Relaxed structures: PdAl

In PdAl, every Pd atom was replaced by Ni or Rh. Each began in the structure of PdAl, and the atoms and the lattice relaxed within its symmetry.

NiAl (Pm-3m), held on the lattice of PdAl, spin-polarized, relaxed in LAK (VASP):
{"group": "Pm-3m", "cell": {"a": 3.092}, "sites": [["Al", "1a", 0, 0, 0], ["Ni", "1b", 0.5, 0.5, 0.5]]}

NiAl (Pm-3m), held on the lattice of PdAl, spin-polarized, relaxed in PBEsol (CP2K):
{"group": "Pm-3m", "cell": {"a": 3.054}, "sites": [["Al", "1a", 0, 0, 0], ["Ni", "1b", 0.5, 0.5, 0.5]]}
